Relaxed structures from a DFT study of H on F's site in YOF (R-3m)

They can include metastable forms and reference structures, such as a clean host or a free molecule. Learned potentials proposed many of the starting structures, and made any amorphous part.

A periodic cell (F21HO22Y22), relaxed in r2SCAN:
66
Lattice="7.5924 -6.5752 0 -7.5924 -2.1917 6.2998 -1.8981 -7.6711 -6.2998" pbc="T T T"
F 0 -8.765 -5.618
Y 3.795 -13.149 -4.567
Y -1.9 -9.864 -4.57
Y 1.894 -9.86 -4.567
O -0.002 -10.96 -4.012
O 3.793 -10.954 -4.009
O -1.899 -7.672 -4.009
O 1.896 -7.672 -4.007
O -0.001 -13.15 -2.297
O -5.687 -9.858 -2.288
O -1.897 -9.866 -2.298
O 1.89 -9.859 -2.287
O 5.696 -9.869 -2.291
O -3.798 -6.572 -2.297
O 0.003 -6.572 -2.294
Y -3.792 -10.961 -1.738
Y -0.005 -10.961 -1.737
Y 3.792 -10.958 -1.736
Y -5.694 -7.668 -1.736
Y -1.898 -7.672 -1.735
Y 1.899 -7.666 -1.737
Y 5.695 -7.67 -1.739
Y 0.006 -4.384 -1.738
F -5.694 -12.054 -0.688
F -1.9 -12.058 -0.688
F 1.898 -12.055 -0.689
F -7.595 -8.767 -0.69
F 3.797 -8.764 -0.69
F -3.767 -8.75 -0.67
F -0.027 -8.749 -0.671
F -1.901 -5.513 -0.673
F 1.902 -5.479 -0.69
F 0.003 -2.189 -0.692
F -1.9 -14.245 0.684
F -3.799 -10.958 0.681
F 0.001 -10.957 0.677
F -5.696 -7.673 0.679
F 1.901 -7.672 0.681
F 5.695 -7.671 0.678
F -3.795 -4.379 0.678
F 0.003 -4.383 0.675
F 3.796 -4.383 0.68
H -1.902 -7.671 0.751
Y -1.899 -12.057 1.73
Y -7.591 -8.765 1.733
Y -3.785 -8.76 1.728
Y -0.013 -8.757 1.728
Y 3.798 -8.768 1.734
Y -5.694 -5.477 1.728
Y -1.896 -5.494 1.726
Y 1.902 -5.479 1.729
O -1.898 -9.861 2.281
O 1.901 -9.864 2.289
O -7.592 -6.571 2.287
O -3.791 -6.577 2.279
O -0.002 -6.576 2.28
O 3.797 -6.575 2.289
O -1.897 -3.287 2.289
O -3.795 -8.764 4.009
O -0.002 -8.765 4.006
O -5.69 -5.481 4.001
O -1.898 -5.481 4.005
Y -3.793 -6.575 4.56
Y -0.002 -6.576 4.56
Y -5.694 -3.285 4.559
F -1.897 -7.672 5.614

A periodic cell (F21HO22Y22, charge +2), relaxed in r2SCAN:
66
Lattice="7.5924 -6.5752 0 -7.5924 -2.1917 6.2998 -1.8981 -7.6711 -6.2998" pbc="T T T"
F 0.007 -8.795 -5.616
Y 3.751 -13.146 -4.561
Y -1.911 -9.855 -4.6
Y 1.858 -9.874 -4.556
O -1.924 -7.663 -4.063
O -0.014 -10.997 -4.028
O 3.741 -10.949 -3.987
O 1.86 -7.705 -3.971
O -0.159 -13.235 -2.386
O -1.893 -9.878 -2.332
O -3.844 -6.584 -2.308
O -0.019 -6.572 -2.302
O 1.792 -9.868 -2.226
O 5.665 -9.915 -2.248
O -5.666 -9.82 -2.226
Y -1.934 -7.675 -1.855
Y -0.072 -11.023 -1.764
Y 3.721 -10.963 -1.73
Y -3.779 -10.941 -1.697
Y -5.748 -7.661 -1.738
Y 1.863 -7.682 -1.701
Y 5.671 -7.683 -1.724
Y -0.001 -4.391 -1.746
F -5.674 -12.082 -0.722
F 1.82 -12.121 -0.715
F 3.781 -8.775 -0.702
F 0.004 -2.141 -0.742
F -1.912 -12.041 -0.633
F -7.624 -8.765 -0.643
F 1.839 -5.524 -0.644
F -3.562 -8.685 -0.524
F -0.297 -8.566 -0.46
F -1.915 -5.774 -0.506
F -1.948 -14.231 0.7
F -3.848 -10.967 0.7
F 0.035 -10.974 0.663
F 1.897 -7.765 0.709
F -5.696 -7.731 0.683
F 5.664 -7.679 0.675
H -0.18 -6.71 0.747
F -3.835 -4.373 0.651
F 3.77 -4.397 0.657
F -0.079 -4.314 0.662
Y -7.599 -8.774 1.741
Y 3.783 -8.73 1.749
O -0.219 -6.698 1.717
Y -5.693 -5.551 1.73
Y 1.935 -5.446 1.672
Y -2.037 -5.303 1.745
Y -1.942 -12.073 1.77
Y 0.085 -8.989 1.775
Y -3.885 -8.845 1.782
O -3.745 -6.63 2.228
O -1.912 -9.853 2.27
O -7.613 -6.573 2.276
O 3.753 -6.553 2.288
O -1.943 -3.22 2.327
O 1.96 -9.947 2.35
O -3.836 -8.785 4.035
O 0.016 -8.696 3.972
O -5.677 -5.549 4.006
O -1.822 -5.5 3.967
Y -3.776 -6.598 4.544
Y -5.662 -3.312 4.598
Y -0.039 -6.605 4.735
F -1.922 -7.691 5.623

A periodic cell (F21HO22Y22, charge -2), relaxed in r2SCAN:
66
Lattice="7.5924 -6.5752 0 -7.5924 -2.1917 6.2998 -1.8981 -7.6711 -6.2998" pbc="T T T"
F -0.007 -8.765 -5.603
Y -1.92 -9.879 -4.566
Y 1.906 -9.841 -4.559
Y 3.803 -13.16 -4.539
O 3.781 -10.967 -3.987
O 0.003 -10.94 -4.003
O -1.899 -7.675 -3.983
O 1.888 -7.677 -3.994
O 0.015 -13.142 -2.28
O -1.887 -9.86 -2.281
O 1.894 -9.875 -2.265
O 5.698 -9.887 -2.273
O -5.683 -9.838 -2.268
O -3.794 -6.573 -2.269
O -0.013 -6.568 -2.277
O 3.698 -6.634 -2.232
Y -0.01 -10.974 -1.718
Y -3.794 -10.923 -1.717
Y 3.81 -10.944 -1.702
Y -5.712 -7.662 -1.707
Y -1.897 -7.666 -1.705
Y 1.866 -7.684 -1.712
Y 0.006 -4.371 -1.708
F -5.706 -12.054 -0.661
F -1.885 -12.059 -0.669
F 1.902 -12.055 -0.675
F -7.589 -8.761 -0.668
F -0.045 -8.753 -0.652
F 3.808 -8.777 -0.675
F 1.893 -5.469 -0.665
F -0.001 -2.192 -0.665
F -3.757 -8.734 -0.643
F -1.899 -5.513 -0.647
F -1.907 -14.277 0.685
F -3.814 -10.971 0.682
F 0.006 -10.961 0.667
F -5.711 -7.682 0.676
H -1.901 -7.67 0.724
F 1.918 -7.678 0.675
F 5.7 -7.664 0.688
F -3.797 -4.37 0.674
F 0.001 -4.361 0.683
F 3.822 -4.376 0.685
Y -1.902 -12.111 1.732
Y -7.571 -8.778 1.736
Y 3.796 -8.783 1.734
Y 1.947 -5.454 1.725
Y -5.738 -5.435 1.742
Y -3.667 -8.692 1.8
Y -0.126 -8.688 1.799
Y -1.898 -5.625 1.797
O -1.9 -10.011 2.246
O -3.92 -6.503 2.244
O 0.125 -6.499 2.245
O 1.908 -9.846 2.304
O -7.596 -6.596 2.298
O 3.815 -6.579 2.305
O -1.902 -3.276 2.303
O -5.705 -5.491 4.022
O 0.096 -8.824 4.065
O -1.895 -5.365 4.069
Y -1.898 -9.761 4.503
Y -3.708 -6.628 4.498
Y -0.09 -6.631 4.497
Y -5.663 -3.314 4.571
F -1.9 -7.674 5.688

A periodic cell (F21HO22Y22, charge -1, atomic moments summing to 0.6 μB), relaxed in r2SCAN:
66
Lattice="7.5924 -6.5752 0 -7.5924 -2.1917 6.2998 -1.8981 -7.6711 -6.2998" pbc="T T T"
F -0.001 -8.764 -5.616
Y 3.8 -13.157 -4.562
Y -1.911 -9.877 -4.574
Y 1.905 -9.846 -4.57
O 3.787 -10.964 -4.006
O 0.004 -10.947 -4.015
O -1.897 -7.676 -4.001
O 1.904 -7.668 -4.01
O 0.009 -13.145 -2.292
O -1.894 -9.863 -2.296
O 1.893 -9.866 -2.284
O 5.695 -9.879 -2.284
O -5.687 -9.85 -2.287
O -3.796 -6.573 -2.29
O -0.005 -6.572 -2.293
O 3.746 -6.604 -2.268
Y 5.694 -7.626 -1.771
Y -0.007 -10.964 -1.735
Y 3.8 -10.952 -1.725
Y -3.794 -10.943 -1.735
Y -5.701 -7.666 -1.729
Y -1.898 -7.669 -1.722
Y 1.884 -7.675 -1.732
Y 0.004 -4.378 -1.729
F -5.701 -12.054 -0.684
F -1.891 -12.061 -0.686
F 1.899 -12.053 -0.689
F -7.592 -8.762 -0.687
F -0.036 -8.753 -0.672
F 3.802 -8.769 -0.69
F -3.766 -8.743 -0.667
F -1.9 -5.509 -0.669
F 1.899 -5.471 -0.686
F -0.002 -2.189 -0.683
F -1.902 -14.267 0.674
F -3.804 -10.963 0.672
F -0.001 -10.956 0.664
F -5.702 -7.676 0.669
H -1.895 -7.668 0.719
F 1.906 -7.675 0.669
F 5.697 -7.671 0.677
F -3.798 -4.376 0.668
F 0.001 -4.374 0.672
F 3.813 -4.377 0.672
Y -1.902 -12.09 1.723
Y -7.576 -8.772 1.728
Y 3.794 -8.779 1.727
Y 1.931 -5.463 1.718
Y -5.725 -5.45 1.728
Y -3.709 -8.714 1.756
Y -0.088 -8.712 1.756
Y -1.899 -5.578 1.755
O -1.901 -9.961 2.264
O 1.893 -9.847 2.29
O -7.597 -6.585 2.286
O 3.808 -6.578 2.288
O -3.88 -6.524 2.259
O 0.084 -6.523 2.26
O -1.902 -3.293 2.287
O 0.048 -8.796 4.03
O -5.702 -5.482 4.009
O -1.896 -5.421 4.033
Y -3.757 -6.597 4.523
Y -0.039 -6.6 4.524
Y -5.681 -3.297 4.56
F -1.9 -7.674 5.641

A periodic cell (F21HO22Y22, charge +1, atomic moments summing to 0.7 μB), relaxed in r2SCAN:
66
Lattice="7.5924 -6.5752 0 -7.5924 -2.1917 6.2998 -1.8981 -7.6711 -6.2998" pbc="T T T"
F -0.001 -8.765 -5.629
Y 3.775 -13.132 -4.593
Y -1.887 -9.853 -4.602
Y 1.875 -9.873 -4.567
O -1.908 -7.655 -4.058
O -0.001 -10.977 -4.032
O 3.776 -10.938 -4.013
O 1.863 -7.698 -3.997
O -0.046 -13.166 -2.332
O -1.884 -9.856 -2.334
O 1.85 -9.858 -2.256
O 5.693 -9.88 -2.296
O -5.647 -9.823 -2.252
O -3.814 -6.564 -2.335
O -0.002 -6.559 -2.333
Y -0.03 -10.975 -1.753
Y -1.904 -7.654 -1.839
Y -5.71 -7.644 -1.755
Y 0.021 -4.386 -1.765
Y 3.773 -10.954 -1.741
Y -3.771 -10.934 -1.718
Y 1.871 -7.669 -1.719
Y 5.695 -7.678 -1.736
F -5.7 -12.062 -0.692
F 1.89 -12.086 -0.702
F -1.884 -12.022 -0.672
F -7.6 -8.755 -0.697
F 3.799 -8.774 -0.695
F 1.873 -5.491 -0.679
F 0.03 -2.21 -0.722
F -3.607 -8.662 -0.572
F -0.177 -8.652 -0.575
F -1.909 -5.646 -0.601
F 5.7 -7.664 0.645
F 3.794 -4.395 0.649
F -1.922 -14.223 0.657
F -3.826 -10.949 0.672
F 0.057 -10.942 0.678
F -5.691 -7.702 0.681
F 1.903 -7.709 0.682
F -3.787 -4.374 0.671
F -0.026 -4.364 0.673
H -1.886 -7.655 1.214
Y -1.904 -12.065 1.715
Y -7.598 -8.755 1.699
Y 3.816 -8.743 1.732
Y -5.676 -5.494 1.703
Y 1.889 -5.481 1.692
Y -1.896 -5.374 1.748
Y -3.872 -8.829 1.759
Y 0.089 -8.832 1.762
O -1.894 -9.829 2.242
O -3.721 -6.619 2.224
O -0.064 -6.618 2.218
O 1.962 -9.885 2.318
O -7.592 -6.559 2.259
O 3.779 -6.564 2.27
O -1.896 -3.24 2.296
O -3.819 -8.784 4.015
O 0.024 -8.787 4.01
O -5.652 -5.523 3.968
O -1.887 -5.444 4.01
Y -3.769 -6.587 4.556
Y -0.017 -6.598 4.554
Y -5.654 -3.302 4.58
F -1.896 -7.674 5.574

A periodic cell (F21HO22Y22, charge +2), relaxed in r2SCAN:
66
Lattice="7.5924 -6.5752 0 -7.5924 -2.1917 6.2998 -1.8981 -7.6711 -6.2998" pbc="T T T"
F 0.018 -8.793 -5.608
Y 3.747 -13.153 -4.591
Y 1.87 -9.867 -4.559
Y -1.897 -9.848 -4.601
O -1.924 -7.659 -4.085
O -0.002 -11.005 -4.043
O 3.742 -10.941 -3.991
O 1.906 -7.692 -4.006
O -0.13 -13.247 -2.389
O -3.87 -6.577 -2.35
O -1.851 -9.863 -2.314
O 5.675 -9.929 -2.255
O -5.67 -9.847 -2.255
O -0.004 -6.624 -2.285
O 1.773 -9.845 -2.212
Y -1.976 -7.648 -1.864
Y -0.051 -11.076 -1.787
Y -5.736 -7.689 -1.751
Y 3.733 -10.97 -1.73
Y -3.765 -10.939 -1.711
Y 1.939 -7.651 -1.749
Y 5.686 -7.705 -1.715
Y 0.004 -4.41 -1.747
F -5.66 -12.082 -0.716
F -1.888 -12.062 -0.651
F 1.838 -12.134 -0.721
F 3.799 -8.762 -0.719
F 1.869 -5.541 -0.651
F 0.024 -2.176 -0.738
F -7.606 -8.769 -0.648
F -3.686 -8.685 -0.616
F -1.977 -5.664 -0.586
F -0.879 -8.284 -0.042
F 0.054 -10.913 0.614
F 1.793 -7.867 0.608
F 3.785 -4.392 0.648
F -0.067 -4.331 0.647
F -1.946 -14.237 0.686
F -3.809 -10.964 0.671
F -5.695 -7.719 0.692
F 5.678 -7.687 0.665
F -3.839 -4.355 0.659
H -0.185 -6.812 0.904
Y -7.587 -8.783 1.734
Y -3.834 -8.839 1.734
Y 3.77 -8.757 1.732
Y -5.68 -5.555 1.72
Y 1.938 -5.447 1.659
Y -1.999 -5.305 1.718
Y -1.937 -12.083 1.765
Y 0.07 -8.993 1.84
O -0.132 -6.643 1.861
O -3.712 -6.625 2.197
O 3.736 -6.588 2.244
O -1.906 -9.893 2.304
O -7.607 -6.579 2.271
O -1.924 -3.22 2.313
O 1.96 -9.962 2.365
O -3.798 -8.768 3.998
O 0.021 -8.726 4.016
O -5.663 -5.57 3.997
O -1.816 -5.486 3.956
Y -3.752 -6.59 4.523
Y -5.65 -3.335 4.603
Y -0.027 -6.613 4.712
F -1.918 -7.685 5.608

A periodic cell (F21HO22Y22, charge -2), relaxed in r2SCAN:
66
Lattice="7.5924 -6.5752 0 -7.5924 -2.1917 6.2998 -1.8981 -7.6711 -6.2998" pbc="T T T"
F -0.001 -8.733 -5.612
Y 3.795 -13.155 -4.566
Y 1.939 -9.824 -4.572
Y -1.903 -9.963 -4.485
O 0.11 -10.874 -4.059
O 3.812 -10.946 -3.997
O -1.898 -7.65 -3.994
O 1.902 -7.638 -4.004
O -5.689 -9.862 -2.27
O 5.699 -9.856 -2.27
O 1.903 -9.841 -2.277
O -3.795 -6.541 -2.286
O 0.015 -6.545 -2.291
O 0.112 -13.202 -2.226
O -1.908 -9.726 -2.227
Y -3.697 -11.021 -1.807
Y -0.105 -11.007 -1.804
Y 3.772 -10.943 -1.71
Y -5.654 -7.689 -1.728
Y 1.889 -7.671 -1.723
Y -1.893 -7.614 -1.708
Y 5.715 -7.644 -1.706
Y 0.003 -4.365 -1.74
F -5.714 -12.042 -0.669
F 1.908 -12.038 -0.667
F -7.598 -8.763 -0.668
F 3.812 -8.757 -0.679
F -0.025 -8.722 -0.68
F 1.883 -5.479 -0.656
F 0.006 -2.178 -0.673
F -1.899 -12.046 -0.597
F -3.772 -8.714 -0.636
F -1.898 -5.473 -0.648
F 0.002 -4.367 0.612
F -1.901 -14.235 0.683
F -0.001 -10.954 0.673
F -3.782 -10.937 0.675
F -5.703 -7.661 0.691
H -1.891 -7.686 0.731
F 1.898 -7.691 0.664
F 5.704 -7.656 0.687
F -3.817 -4.377 0.678
F 3.815 -4.375 0.684
Y -7.609 -8.773 1.725
Y -0.014 -8.796 1.732
Y -3.767 -8.73 1.728
Y 3.758 -8.727 1.746
Y -5.673 -5.471 1.726
Y -1.899 -12.054 1.754
Y -1.8 -5.428 1.81
Y 1.803 -5.401 1.815
O 0.002 -6.693 2.228
O -2.011 -3.222 2.239
O -1.912 -9.868 2.307
O 1.896 -9.873 2.307
O -7.596 -6.56 2.284
O -3.804 -6.571 2.295
O 3.799 -6.554 2.292
O -3.794 -8.774 4.023
O 0.001 -8.761 4.014
O -5.709 -5.471 4.013
O -2.007 -5.547 4.076
Y 0.005 -6.456 4.499
Y -3.835 -6.59 4.592
Y -5.691 -3.262 4.587
F -1.899 -7.685 5.631

A periodic cell (F43HO44Y44), relaxed in r2SCAN:
132
Lattice="-1.8981 -1.0959 12.5995 -11.3886 2.1917 -6.2998 3.7962 -10.9587 -6.2998" pbc="T T T"
O -7.593 -8.766 -10.3
O -5.692 -7.669 -8.588
O -7.592 -4.39 -8.584
Y -7.592 -8.767 -8.025
Y -3.795 -8.764 -8.033
Y -5.691 -5.479 -8.033
F -1.896 -9.863 -6.987
F -7.593 -6.6 -6.973
F -3.792 -6.573 -6.986
F -9.491 -3.285 -6.987
H -7.594 -8.767 -5.559
F -3.796 -8.766 -5.619
F 0 -8.766 -5.613
F -9.493 -5.478 -5.618
F -5.693 -5.477 -5.62
F -1.897 -5.478 -5.615
F -7.593 -2.191 -5.614
F -9.492 1.097 -5.612
Y -5.706 -9.856 -4.571
Y -1.902 -9.863 -4.566
Y 1.898 -9.863 -4.562
Y -7.592 -6.588 -4.57
Y -3.796 -6.573 -4.568
Y 0 -6.575 -4.566
Y -9.489 -3.29 -4.566
Y -5.696 -3.288 -4.565
Y -7.594 0.001 -4.563
O -5.698 -7.672 -4.015
O -1.9 -7.669 -4.01
O 1.897 -7.67 -4.008
O -7.592 -4.384 -4.009
O -3.796 -4.382 -4.01
O -9.491 -1.098 -4.008
O -5.697 -1.094 -4.007
O -5.698 -9.86 -2.29
O -1.899 -9.861 -2.292
O 1.895 -9.861 -2.289
O -7.592 -6.579 -2.29
O -3.8 -6.575 -2.294
O -0.001 -6.575 -2.291
O -9.49 -3.29 -2.292
O -5.694 -3.287 -2.291
O -1.898 -3.287 -2.292
O -11.388 -0.003 -2.289
O -7.598 0.003 -2.284
O -3.796 0 -2.291
Y -9.488 -7.673 -1.733
Y -5.696 -7.671 -1.734
Y -1.901 -7.67 -1.736
Y 1.895 -7.672 -1.734
Y -7.592 -4.386 -1.737
Y -3.796 -4.383 -1.736
Y 0 -4.382 -1.735
Y -9.492 -1.099 -1.734
Y -5.694 -1.096 -1.734
Y -1.896 -1.094 -1.737
F -7.592 -8.767 -0.68
F -3.797 -8.765 -0.686
F -0.004 -8.764 -0.686
F -9.489 -5.48 -0.684
F -5.694 -5.479 -0.685
F -1.9 -5.479 -0.686
F -7.591 -2.194 -0.687
F -3.795 -2.191 -0.684
F 0.001 -2.192 -0.684
F -9.512 1.107 -0.674
F -0.002 -10.957 0.681
F -9.491 -7.672 0.688
F -5.695 -7.669 0.687
F -1.9 -7.67 0.685
F -7.591 -4.383 0.687
F -3.796 -4.383 0.686
F -0.001 -4.384 0.686
F -9.49 -1.099 0.682
F -5.695 -1.096 0.686
F -1.896 -1.095 0.687
Y -7.593 -8.767 1.739
Y -3.797 -8.766 1.735
Y -0.001 -8.766 1.732
Y -9.49 -5.481 1.737
Y -5.694 -5.477 1.735
Y -1.899 -5.479 1.734
Y -11.389 -2.192 1.733
Y -7.593 -2.19 1.735
Y -3.795 -2.19 1.736
Y 0 -2.191 1.738
O -5.694 -9.862 2.292
O -1.898 -9.861 2.291
O 1.901 -9.864 2.284
O -7.591 -6.574 2.292
O -3.797 -6.574 2.292
O -0.001 -6.576 2.291
O -9.491 -3.29 2.293
O -5.692 -3.285 2.294
O -1.899 -3.288 2.292
O -11.389 0.004 2.285
O -7.594 0 2.291
O -3.798 0.001 2.291
O -3.795 -8.766 4.009
O 0.004 -8.769 4.006
O -5.693 -5.478 4.009
O -1.896 -5.479 4.008
O -11.388 -2.188 4.007
O -7.593 -2.191 4.009
O -3.79 -2.188 4.015
Y -1.897 -9.863 4.565
Y -3.794 -6.574 4.565
Y 0.001 -6.578 4.564
Y -9.491 -3.288 4.566
Y -5.693 -3.285 4.567
Y -1.896 -3.289 4.566
Y -11.389 0.002 4.567
Y -7.595 0.002 4.563
Y -3.798 0.004 4.566
F 0 -10.958 5.615
F -1.896 -7.672 5.613
F -7.592 -4.38 5.614
F -3.797 -4.384 5.613
F 0 -4.388 5.614
F -9.492 -1.096 5.616
F -5.697 -1.094 5.613
F -1.876 -1.083 5.625
F 0 -6.576 6.986
F -5.696 -3.286 6.986
F -1.899 -3.288 6.981
F -7.594 0.002 6.986
Y -3.795 -4.38 8.034
Y -5.693 -1.095 8.034
Y -1.887 -1.089 8.029
O -1.898 -5.479 8.59
O -3.796 -2.19 8.591
O -1.894 -1.094 10.31

A periodic cell (F43HO44Y44, charge +2), relaxed in r2SCAN:
132
Lattice="-1.8981 -1.0959 12.5995 -11.3886 2.1917 -6.2998 3.7962 -10.9587 -6.2998" pbc="T T T"
O -7.596 -8.769 -10.358
O -5.689 -7.671 -8.599
O -7.595 -4.446 -8.535
Y -7.606 -8.773 -8.156
Y -3.781 -8.757 -8.031
Y -5.674 -5.475 -8.03
F -1.889 -9.874 -6.982
F -9.503 -3.265 -7.001
F -3.831 -6.607 -6.945
F -7.583 -6.863 -6.804
F -3.777 -8.844 -5.591
F 0 -8.773 -5.61
F -1.896 -5.492 -5.619
F -9.494 -5.438 -5.639
F -5.741 -5.431 -5.592
F -7.595 -2.164 -5.626
F -9.485 1.099 -5.628
H -5.83 -7.777 -5.54
Y -1.87 -9.884 -4.563
Y 1.886 -9.856 -4.592
O -5.896 -7.795 -4.568
Y 0.019 -6.58 -4.573
Y -3.716 -6.535 -4.608
Y -7.717 -6.388 -4.553
Y -5.7 -3.253 -4.559
Y -9.527 -3.242 -4.574
Y -7.614 0.013 -4.553
O -1.896 -7.663 -4.015
O 1.902 -7.666 -4.016
O -3.791 -4.397 -4.012
O -7.631 -4.298 -3.977
O -9.505 -1.091 -4.02
O -5.731 -1.077 -3.973
O -3.93 -6.659 -2.392
O -1.893 -9.859 -2.283
O 1.89 -9.854 -2.318
O -5.668 -9.787 -2.334
O -7.502 -6.595 -2.343
O -0.012 -6.584 -2.295
O -9.507 -3.279 -2.28
O -5.69 -3.294 -2.289
O -1.909 -3.308 -2.284
O -11.385 -0.008 -2.323
O -3.808 -0.008 -2.272
O -7.664 0.025 -2.228
Y 0.003 -10.937 -1.723
Y -9.472 -7.686 -1.746
Y -1.917 -7.681 -1.747
Y 1.862 -7.673 -1.748
Y -7.587 -4.357 -1.706
Y -3.815 -4.394 -1.737
Y -0.005 -4.384 -1.745
Y -9.521 -1.124 -1.741
Y -5.71 -1.092 -1.705
Y -1.924 -1.118 -1.702
Y -5.706 -7.684 -1.563
F -7.592 -8.77 -0.68
F -3.792 -8.768 -0.652
F -0.003 -8.774 -0.679
F -9.438 -5.498 -0.708
F -5.686 -5.486 -0.652
F -1.964 -5.529 -0.734
F -7.584 -2.215 -0.682
F -3.806 -2.213 -0.677
F 0.006 -2.197 -0.698
F -9.757 1.263 -0.48
F -0.004 -10.994 0.692
F -9.479 -7.664 0.674
F -5.693 -7.676 0.702
F -1.893 -7.683 0.688
F -7.57 -4.387 0.709
F -3.792 -4.393 0.694
F -0.039 -4.397 0.66
F -9.445 -1.135 0.678
F -5.689 -1.118 0.7
F -1.908 -1.105 0.685
Y -7.589 -8.766 1.741
Y -0.014 -8.777 1.724
Y -9.482 -5.497 1.746
Y -1.904 -5.488 1.734
Y -11.393 -2.216 1.729
Y -0.014 -2.205 1.703
Y -3.779 -8.779 1.763
Y -5.675 -5.473 1.772
Y -7.552 -2.253 1.767
Y -3.776 -2.196 1.757
Y -9.389 0.88 1.76
O 1.955 -9.897 2.226
O -11.386 0.045 2.232
O -5.689 -9.86 2.3
O -1.89 -9.869 2.305
O -7.58 -6.573 2.301
O -3.791 -6.587 2.303
O 0.002 -6.587 2.288
O -9.487 -3.313 2.315
O -5.654 -3.296 2.343
O -1.898 -3.299 2.298
O -7.534 -0.078 2.34
O -3.791 -0.007 2.3
O -3.795 -8.772 4.033
O 0.042 -8.79 3.989
O -5.684 -5.494 4.041
O -1.885 -5.481 4.015
O -11.386 -2.165 3.988
O -7.584 -2.216 4.04
O -3.737 -2.16 4.076
Y -1.883 -9.875 4.576
Y -3.773 -6.574 4.568
Y 0.008 -6.593 4.561
Y -9.489 -3.297 4.58
Y -5.672 -3.288 4.607
Y -1.875 -3.301 4.575
Y -11.391 0.005 4.557
Y -7.564 -0.022 4.605
F 0.01 -10.958 5.61
F -1.875 -7.683 5.61
F -7.584 -4.38 5.624
F -3.794 -4.394 5.628
F -0.005 -4.369 5.636
F -9.492 -1.056 5.591
F -5.699 -1.09 5.627
F -1.655 -0.966 5.783
F 0.026 -6.578 6.974
F -5.707 -3.279 7.016
F -1.931 -3.28 6.995
F -7.596 -0.007 7.003
Y -3.801 -4.389 8.043
Y -1.988 -1.154 8.077
Y -5.721 -1.101 8.059
O -1.893 -5.486 8.581
O -3.829 -2.211 8.625
O -1.906 -1.106 10.322

A periodic cell (F43HO44Y44, charge -2), relaxed in r2SCAN:
132
Lattice="-1.8981 -1.0959 12.5995 -11.3886 2.1917 -6.2998 3.7962 -10.9587 -6.2998" pbc="T T T"
O -7.596 -8.767 -10.31
O -5.695 -7.668 -8.594
O -7.598 -4.393 -8.597
Y -7.594 -8.765 -8.023
Y -3.798 -8.766 -8.029
Y -5.704 -5.477 -8.03
F -1.888 -9.866 -7.005
F -7.597 -6.603 -6.99
F -3.787 -6.562 -7.01
F -9.49 -3.278 -6.996
F -3.767 -8.764 -5.653
F -5.685 -5.451 -5.655
H -7.6 -8.768 -5.589
F -0.007 -8.761 -5.624
F -9.504 -5.454 -5.647
F -1.878 -5.462 -5.644
F -7.595 -2.194 -5.631
F -9.493 1.098 -5.619
Y -1.923 -9.864 -4.575
Y 1.896 -9.86 -4.586
Y -0.002 -6.579 -4.566
Y -3.762 -6.546 -4.586
Y -9.475 -3.306 -4.573
Y -5.708 -3.305 -4.58
Y -7.597 0.001 -4.592
Y -5.818 -9.788 -4.527
Y -7.594 -6.715 -4.524
O -5.575 -7.597 -4.08
O -1.885 -7.67 -4.02
O 1.896 -7.674 -4.014
O -7.593 -4.372 -4.02
O -3.791 -4.362 -4.027
O -9.487 -1.095 -4.019
O -5.702 -1.094 -4.029
O -5.605 -9.913 -2.258
O -1.882 -9.855 -2.301
O 1.896 -9.86 -2.301
O -3.781 -6.563 -2.302
O 0.004 -6.573 -2.295
O -7.591 -6.469 -2.253
O -9.502 -3.274 -2.297
O -5.679 -3.277 -2.307
O -1.897 -3.3 -2.299
O -11.388 0.001 -2.302
O -7.599 0.009 -2.301
O -3.811 0.007 -2.308
Y -9.409 -7.717 -1.816
Y -5.777 -7.717 -1.818
Y -7.59 -4.356 -1.753
Y -3.799 -4.397 -1.751
Y -5.695 -1.091 -1.759
Y -1.922 -1.108 -1.752
Y -1.915 -7.662 -1.747
Y 1.895 -7.671 -1.728
Y 0.01 -4.368 -1.744
Y -9.494 -1.09 -1.736
F -3.782 -8.76 -0.687
F -0.011 -8.757 -0.701
F -9.501 -5.467 -0.684
F -5.679 -5.462 -0.683
F -1.891 -5.47 -0.681
F -7.578 -2.176 -0.701
F -3.809 -2.197 -0.682
F -0.004 -2.206 -0.681
F -9.515 1.11 -0.692
F -7.593 -8.765 -0.622
F -0.028 -10.957 0.647
F -9.479 -1.119 0.648
F -9.497 -7.674 0.681
F -5.696 -7.665 0.681
F -1.92 -7.646 0.672
F -7.59 -4.377 0.679
F -3.786 -4.378 0.685
F 0.001 -4.385 0.683
F -5.688 -1.092 0.669
F -1.902 -1.098 0.687
Y -7.596 -8.768 1.729
Y -3.811 -8.765 1.712
Y -0.038 -8.746 1.716
Y -9.49 -5.492 1.713
Y -5.701 -5.48 1.708
Y -1.897 -5.467 1.731
Y -11.392 -2.231 1.714
Y -7.607 -2.167 1.718
Y -3.796 -2.185 1.726
Y 0.01 -2.192 1.714
O 1.778 -9.792 2.222
O -11.392 -0.134 2.216
O -5.7 -9.862 2.284
O -1.922 -9.861 2.274
O -7.597 -6.576 2.283
O -3.799 -6.568 2.28
O -0.008 -6.557 2.283
O -9.485 -3.308 2.272
O -5.69 -3.282 2.273
O -1.896 -3.28 2.285
O -7.585 -0.001 2.274
O -3.796 0.001 2.279
O -3.804 -8.763 3.996
O -0.016 -8.758 3.998
O -5.704 -5.48 3.988
O -1.906 -5.475 4.002
O -11.39 -2.202 3.993
O -7.595 -2.206 3.986
O -3.79 -2.187 3.999
Y -1.885 -9.858 4.549
Y -3.8 -6.574 4.548
Y -9.506 -3.275 4.547
Y -5.7 -3.289 4.543
Y -7.573 -0.011 4.545
Y -11.389 0.098 4.481
Y 0.005 -6.591 4.553
Y -1.894 -3.283 4.57
Y -3.792 0.006 4.565
F -0.023 -10.956 5.616
F -1.911 -7.671 5.604
F -7.596 -4.37 5.588
F -3.816 -4.385 5.584
F -0.005 -4.396 5.595
F -9.488 -1.114 5.612
F -5.692 -1.113 5.594
F -1.875 -1.082 5.607
F -1.919 -3.309 6.945
F -0.014 -6.604 6.967
F -5.703 -3.288 6.957
F -7.593 0.001 6.974
Y -3.788 -4.354 8.024
Y -5.675 -1.1 8.018
Y -1.778 -1.022 8.074
O -1.911 -5.49 8.581
O -3.807 -2.193 8.576
O -1.991 -1.148 10.344
